Crystal record: Y6P3TeS2 (C2/m)

This crystal was built from Y2PTe (R-3m) by replacing 66.7% of the Te by S in an ordered pattern.

How was it computed?
Structure relaxed by r2SCAN in a DFT program. Relaxed separately: the hybrid HSE06 and PBEsol.

Computing times, on virtual CPUs of a shared Intel Xeon server
Method | k-points | One run
r2SCAN | 6×6×5 | 3.3 min on 1 CPU
PBEsol | 6×6×5 | 1.9 min on 1 CPU
HSE06 | 6×6×5 | 2.8 min on 8 CPUs
One run is the wall time to compute the 12-atom cell from scratch, at fixed geometry with those k-points, plus any analysis of its bands, orbitals and charges, which differs between methods.

The formation energy's elemental references include orthorhombic P and the S8 molecule. HSE06 tends to make a metal's bands too wide and its moments too large, so a GGA is often nearer to measurement. The density of states is a broadened average over interpolated bands, and can be 20% or more from the value at the Fermi level itself.

Where are the atoms?
The crystal is monoclinic (C2/m). Its primitive cell in extended XYZ format, in Å:
12
Lattice="6.0426 -3.4921 0.0015 -6.0426 -3.4921 0.0015 0 2.331 -6.662" pbc="T T T"
P 5.984 -3.492 0.001
P -2.014 -3.492 0.001
P 2.073 -3.492 0.001
Y 0.095 -4.601 -1.526
Y -2.014 -1.271 -1.543
Y 1.919 -1.109 -1.527
Y 1.919 -3.544 -5.132
Y 0.095 -0.052 -5.133
Y -2.014 -3.382 -5.116
S -4.038 -2.327 -3.33
S 0.01 -2.327 -3.33
Te 4.028 -2.327 -3.33

What is known of its stability?
At 0 K, r2SCAN finds no imaginary vibration at the zone centre. Its r2SCAN energy of mixing from Y2PTe and Y2PS in the R-3m structure is +33 meV/atom.

What does the calculation predict?
Property | r2SCAN | HSE06 | PBEsol
Formation energy (eV/atom) | −2.022 | −1.978 | −1.836
Volume per atom (Å³) | 23.43 | 23.17 | 22.51
Bulk modulus (GPa) | n/a | n/a | 88
Density of states within 0.4 eV of E_F (states/eV per atom) | 0.33 | 0.29 | 0.33
Shear modulus (GPa) | n/a | n/a | 56

It has no band gap in r2SCAN, and the states at the Fermi level are mainly Y d. It has none in HSE06 either.